Relaxed structures: Ca2HfZrSb4

In Ca2HfZrSb4, a fraction x of the Sb atoms was replaced by P. Every composition used one cell of 8 atoms with 4 of these sites, and the atoms and the lattice relaxed.

Ca2HfZrSb4 (P2/m), relaxed in MS-PBEl (VASP):
{"group": "P2/m", "cell": {"a": 7.278, "b": 4.184, "c": 7.803, "beta": 107.96}, "sites": [["Ca", "1a", 0, 0, 0], ["Ca", "1e", 0.5, 0.5, 0], ["Hf", "1f", 0, 0.5, 0.5], ["Sb", "2m", 0.2382, 0, 0.7219], ["Sb", "2n", 0.2564, 0.5, 0.2767], ["Zr", "1g", 0.5, 0, 0.5]]}

Ca2HfZrSb4 (P2/m), relaxed in rev-vdW-DF2 (CP2K):
{"group": "P2/m", "cell": {"a": 7.303, "b": 4.21, "c": 7.696, "beta": 108.38}, "sites": [["Ca", "1a", 0, 0, 0], ["Ca", "1e", 0.5, 0.5, 0], ["Hf", "1f", 0, 0.5, 0.5], ["Sb", "2m", 0.2411, 0, 0.7277], ["Sb", "2n", 0.2555, 0.5, 0.2713], ["Zr", "1g", 0.5, 0, 0.5]]}

Ca2HfZrSb3P (Pm), relaxed in PBEsol (our DFT code):
{"group": "Pm", "cell": {"a": 7.049, "b": 4.016, "c": 7.496, "beta": 107.87}, "sites": [["Ca", "1a", 0.0073, 0, 0.9931], ["Ca", "1b", 0.4829, 0.5, 0.9784], ["Hf", "1b", 0.024, 0.5, 0.5203], ["P", "1a", 0.234, 0, 0.7149], ["Sb", "1a", 0.7581, 0, 0.2776], ["Sb", "1b", 0.2586, 0.5, 0.2681], ["Sb", "1b", 0.7487, 0.5, 0.7324], ["Zr", "1a", 0.4865, 0, 0.5153]]}

Ca2HfZrSb3P (Pm), relaxed in HSE06 (our DFT code):
{"group": "Pm", "cell": {"a": 7.143, "b": 4.081, "c": 7.56, "beta": 108.1}, "sites": [["Ca", "1a", 0.0062, 0, 0.9941], ["Ca", "1b", 0.4853, 0.5, 0.981], ["Hf", "1b", 0.0216, 0.5, 0.5183], ["P", "1a", 0.2345, 0, 0.7118], ["Sb", "1a", 0.7584, 0, 0.2794], ["Sb", "1b", 0.2591, 0.5, 0.2702], ["Sb", "1b", 0.7474, 0.5, 0.7307], ["Zr", "1a", 0.4874, 0, 0.5143]]}

Ca2HfZrSb3P (Pm), relaxed in rev-vdW-DF2 (CP2K):
{"group": "Pm", "cell": {"a": 7.152, "b": 4.081, "c": 7.545, "beta": 108.05}, "sites": [["Ca", "1a", 0.0076, 0, 0.9929], ["Ca", "1b", 0.4834, 0.5, 0.9794], ["Hf", "1b", 0.0236, 0.5, 0.5206], ["P", "1a", 0.234, 0, 0.7143], ["Sb", "1a", 0.7583, 0, 0.2767], ["Sb", "1b", 0.258, 0.5, 0.2678], ["Sb", "1b", 0.7483, 0.5, 0.7335], ["Zr", "1a", 0.4867, 0, 0.5149]]}

Ca2HfZrSb2P2 (P2/m), relaxed in PBEsol (our DFT code):
{"group": "P2/m", "cell": {"a": 6.897, "b": 3.974, "c": 7.327, "beta": 108.38}, "sites": [["Ca", "1a", 0, 0, 0], ["Ca", "1e", 0.5, 0.5, 0], ["Hf", "1f", 0, 0.5, 0.5], ["P", "2n", 0.2591, 0.5, 0.2894], ["Sb", "2m", 0.2442, 0, 0.7366], ["Zr", "1g", 0.5, 0, 0.5]]}

Ca2HfZrSb2P2 (P2/m), relaxed in MS-PBEl (VASP):
{"group": "P2/m", "cell": {"a": 7.015, "b": 4.032, "c": 7.452, "beta": 108.43}, "sites": [["Ca", "1a", 0, 0, 0], ["Ca", "1e", 0.5, 0.5, 0], ["Hf", "1f", 0, 0.5, 0.5], ["P", "2n", 0.259, 0.5, 0.2928], ["Sb", "2m", 0.2421, 0, 0.732], ["Zr", "1g", 0.5, 0, 0.5]]}

Ca2HfZrSb2P2 (P2/m), relaxed in HSE06 (our DFT code):
{"group": "P2/m", "cell": {"a": 6.981, "b": 4.036, "c": 7.398, "beta": 108.52}, "sites": [["Ca", "1a", 0, 0, 0], ["Ca", "1e", 0.5, 0.5, 0], ["Hf", "1f", 0, 0.5, 0.5], ["P", "2n", 0.2603, 0.5, 0.2924], ["Sb", "2m", 0.2439, 0, 0.7352], ["Zr", "1g", 0.5, 0, 0.5]]}

Ca2HfZrSb2P2 (P2/m), relaxed in rev-vdW-DF2 (CP2K):
{"group": "P2/m", "cell": {"a": 6.986, "b": 4.033, "c": 7.376, "beta": 108.51}, "sites": [["Ca", "1a", 0, 0, 0], ["Ca", "1e", 0.5, 0.5, 0], ["Hf", "1f", 0, 0.5, 0.5], ["P", "2n", 0.2592, 0.5, 0.2899], ["Sb", "2m", 0.2444, 0, 0.7372], ["Zr", "1g", 0.5, 0, 0.5]]}

Ca2HfZrSbP3 (Pm), relaxed in PBEsol (our DFT code):
{"group": "Pm", "cell": {"a": 6.729, "b": 3.849, "c": 7.12, "beta": 108.17}, "sites": [["Ca", "1a", 0.0091, 0, 0.9933], ["Ca", "1b", 0.4829, 0.5, 0.9786], ["Hf", "1b", 0.0184, 0.5, 0.5197], ["P", "1a", 0.238, 0, 0.7252], ["P", "1b", 0.2606, 0.5, 0.2856], ["P", "1b", 0.7452, 0.5, 0.7222], ["Sb", "1a", 0.7541, 0, 0.2638], ["Zr", "1a", 0.4918, 0, 0.5117]]}

Ca2HfZrSbP3 (Pm), relaxed in HSE06 (our DFT code):
{"group": "Pm", "cell": {"a": 6.81, "b": 3.91, "c": 7.188, "beta": 108.37}, "sites": [["Ca", "1a", 0.0082, 0, 0.9939], ["Ca", "1b", 0.4846, 0.5, 0.9797], ["Hf", "1b", 0.017, 0.5, 0.5183], ["P", "1a", 0.2376, 0, 0.7234], ["P", "1b", 0.2618, 0.5, 0.2887], ["P", "1b", 0.7443, 0.5, 0.7201], ["Sb", "1a", 0.754, 0, 0.2653], ["Zr", "1a", 0.4923, 0, 0.5107]]}

Ca2HfZrSbP3 (Pm), relaxed in rev-vdW-DF2 (CP2K):
{"group": "Pm", "cell": {"a": 6.808, "b": 3.901, "c": 7.166, "beta": 108.33}, "sites": [["Ca", "1a", 0.0089, 0, 0.9939], ["Ca", "1b", 0.4832, 0.5, 0.9789], ["Hf", "1b", 0.0186, 0.5, 0.519], ["P", "1a", 0.2371, 0, 0.7242], ["P", "1b", 0.2609, 0.5, 0.2869], ["P", "1b", 0.7455, 0.5, 0.7222], ["Sb", "1a", 0.7534, 0, 0.263], ["Zr", "1a", 0.4923, 0, 0.512]]}

Ca2HfZrP4 (P2/m), relaxed in MS-PBEl (VASP):
{"group": "P2/m", "cell": {"a": 6.684, "b": 3.857, "c": 7.025, "beta": 108.51}, "sites": [["Ca", "1a", 0, 0, 0], ["Ca", "1e", 0.5, 0.5, 0], ["Hf", "1f", 0, 0.5, 0.5], ["P", "2m", 0.2376, 0, 0.7201], ["P", "2n", 0.257, 0.5, 0.2785], ["Zr", "1g", 0.5, 0, 0.5]]}

Ca2HfZrP4 (P2/m), relaxed in HSE06 (our DFT code):
{"group": "P2/m", "cell": {"a": 6.641, "b": 3.841, "c": 6.961, "beta": 108.58}, "sites": [["Ca", "1a", 0, 0, 0], ["Ca", "1e", 0.5, 0.5, 0], ["Hf", "1f", 0, 0.5, 0.5], ["P", "2m", 0.2395, 0, 0.7225], ["P", "2n", 0.2575, 0.5, 0.2769], ["Zr", "1g", 0.5, 0, 0.5]]}

Ca2HfZrP4 (P2/m), relaxed in rev-vdW-DF2 (CP2K):
{"group": "P2/m", "cell": {"a": 6.636, "b": 3.828, "c": 6.935, "beta": 108.58}, "sites": [["Ca", "1a", 0, 0, 0], ["Ca", "1e", 0.5, 0.5, 0], ["Hf", "1f", 0, 0.5, 0.5], ["P", "2m", 0.2391, 0, 0.7236], ["P", "2n", 0.2563, 0.5, 0.2754], ["Zr", "1g", 0.5, 0, 0.5]]}
